Relaxed structures: Tl5Se2I

One point defect at a time was put into Tl5Se2I: Se vacancy; Tl vacancy (6-fold site). The perfect cell has 32 atoms. Its lattice was held, and the atoms relaxed.

Tl5Se2I (I4/mcm), relaxed in r2SCAN (VASP):
{"group": "I4/mcm", "cell": {"a": 8.763, "c": 13.876}, "sites": [["I", "4a", 0, 0, 0.25], ["Se", "8h", 0.1625, 0.3375, 0], ["Tl", "4c", 0, 0, 0], ["Tl", "16l", 0.1435, 0.3565, 0.3634]]}

Tl5Se2I (I4/mcm), relaxed in PBEsol (GPAW):
{"group": "I4/mcm", "cell": {"a": 8.56, "c": 13.349}, "sites": [["I", "4a", 0, 0, 0.25], ["Se", "8h", 0.1605, 0.3395, 0], ["Tl", "4c", 0, 0, 0], ["Tl", "16l", 0.1431, 0.3569, 0.3595]]}

A neutral Se vacancy in Tl5Se2I (I4/mcm), 32-atom cell, relaxed in r2SCAN (VASP):
{"group": "Amm2", "cell": {"a": 13.876, "b": 12.392, "c": 12.392}, "sites": [["I", "8f", 0.2519, 0.2499, 0.7533], ["Se", "2a", 0, 0, 0.1683], ["Se", "2a", 0, 0, 0.8415], ["Se", "2b", 0.5, 0, 0.34], ["Se", "4d", 0, 0.1625, 0.5007], ["Se", "4e", 0.5, 0.1625, 0.9974], ["Tl", "4c", 0.1361, 0, 0.6471], ["Tl", "4c", 0.1364, 0, 0.3616], ["Tl", "4c", 0.3604, 0, 0.1421], ["Tl", "4c", 0.3731, 0, 0.8531], ["Tl", "4d", 0, 0.2489, 0.2516], ["Tl", "4e", 0.5, 0.2413, 0.7457], ["Tl", "8f", 0.1369, 0.142, 0.0017], ["Tl", "8f", 0.3634, 0.1451, 0.4928]]}

A neutral Se vacancy in Tl5Se2I (I4/mcm), 32-atom cell, relaxed in PBEsol (GPAW):
{"group": "Amm2", "cell": {"a": 13.349, "b": 12.105, "c": 12.105}, "sites": [["I", "8f", 0.2515, 0.2494, 0.2546], ["Se", "2a", 0, 0, 0.1667], ["Se", "2a", 0, 0, 0.8439], ["Se", "2b", 0.5, 0, 0.3392], ["Se", "4d", 0, 0.1613, 0.5005], ["Se", "4e", 0.5, 0.1601, 0.9972], ["Tl", "4c", 0.1394, 0, 0.6461], ["Tl", "4c", 0.1406, 0, 0.3617], ["Tl", "4c", 0.3568, 0, 0.14], ["Tl", "4c", 0.3693, 0, 0.8493], ["Tl", "4d", 0, 0.2495, 0.2514], ["Tl", "4e", 0.5, 0.242, 0.7453], ["Tl", "8f", 0.1409, 0.1414, 0.0021], ["Tl", "8f", 0.3605, 0.1435, 0.495]]}

A neutral Tl vacancy (6-fold site) in Tl5Se2I (I4/mcm), 32-atom cell, relaxed in r2SCAN (VASP):
{"group": "P4/m", "cell": {"a": 8.763, "c": 13.876}, "sites": [["I", "2g", 0, 0, 0.2505], ["I", "2h", 0.5, 0.5, 0.2508], ["Se", "4j", 0.1636, 0.3423, 0], ["Se", "4k", 0.1669, 0.6637, 0.5], ["Tl", "1b", 0, 0, 0.5], ["Tl", "1c", 0.5, 0.5, 0], ["Tl", "1d", 0.5, 0.5, 0.5], ["Tl", "8l", 0.1342, 0.6577, 0.1322], ["Tl", "8l", 0.1449, 0.3578, 0.3606]]}

A neutral Tl vacancy (6-fold site) in Tl5Se2I (I4/mcm), 32-atom cell, relaxed in PBEsol (GPAW):
{"group": "P4/m", "cell": {"a": 8.56, "c": 13.349}, "sites": [["I", "2g", 0, 0, 0.2475], ["I", "2h", 0.5, 0.5, 0.2507], ["Se", "4j", 0.1613, 0.3446, 0], ["Se", "4k", 0.1647, 0.6616, 0.5], ["Tl", "1b", 0, 0, 0.5], ["Tl", "1c", 0.5, 0.5, 0], ["Tl", "1d", 0.5, 0.5, 0.5], ["Tl", "8l", 0.1358, 0.6554, 0.1359], ["Tl", "8l", 0.1436, 0.3579, 0.3568]]}
